Relaxed structures: Sn2Si2CGe3

A uniaxial stress strained Sn2Si2CGe3 along [010]. Positive strain is tensile. Indices refer to the conventional cell of the ordered crystal (Amm2). The atoms and the rest of the lattice relaxed, so that the only stress is the imposed one.

Sn2Si2CGe3 (Amm2), +0.5% uniaxial strain along [010], relaxed in PBEsol (GPAW):
{"group": "Amm2", "cell": {"a": 3.935, "b": 7.784, "c": 11.138}, "sites": [["C", "2a", 0, 0, 0.6371], ["Ge", "2a", 0, 0, 0.1487], ["Ge", "4e", 0.5, 0.2454, 0.858], ["Si", "4d", 0, 0.2103, 0.7366], ["Sn", "2b", 0.5, 0, 0.0058], ["Sn", "2b", 0.5, 0, 0.5192]]}

Sn2Si2CGe3 (Amm2), +1% uniaxial strain along [010], relaxed in PBEsol (GPAW):
{"group": "Amm2", "cell": {"a": 3.93, "b": 7.823, "c": 11.109}, "sites": [["C", "2a", 0, 0, 0.6369], ["Ge", "2a", 0, 0, 0.1497], ["Ge", "4e", 0.5, 0.245, 0.8583], ["Si", "4d", 0, 0.2099, 0.7363], ["Sn", "2b", 0.5, 0, 0.0057], ["Sn", "2b", 0.5, 0, 0.5185]]}

Sn2Si2CGe3 (Amm2), +1.5% uniaxial strain along [010], relaxed in PBEsol (GPAW):
{"group": "Amm2", "cell": {"a": 3.924, "b": 7.862, "c": 11.081}, "sites": [["C", "2a", 0, 0, 0.6366], ["Ge", "2a", 0, 0, 0.1509], ["Ge", "4e", 0.5, 0.2446, 0.8585], ["Si", "4d", 0, 0.2094, 0.7359], ["Sn", "2b", 0.5, 0, 0.0059], ["Sn", "2b", 0.5, 0, 0.5178]]}

Sn2Si2CGe3 (Amm2), +1.5% uniaxial strain along [010], other dimensions held, relaxed in PBEsol (GPAW):
{"group": "Amm2", "cell": {"a": 3.94, "b": 7.862, "c": 11.17}, "sites": [["C", "2a", 0, 0, 0.6376], ["Ge", "2a", 0, 0, 0.149], ["Ge", "4e", 0.5, 0.2449, 0.8584], ["Si", "4d", 0, 0.21, 0.7363], ["Sn", "2b", 0.5, 0, 0.0052], ["Sn", "2b", 0.5, 0, 0.5187]]}
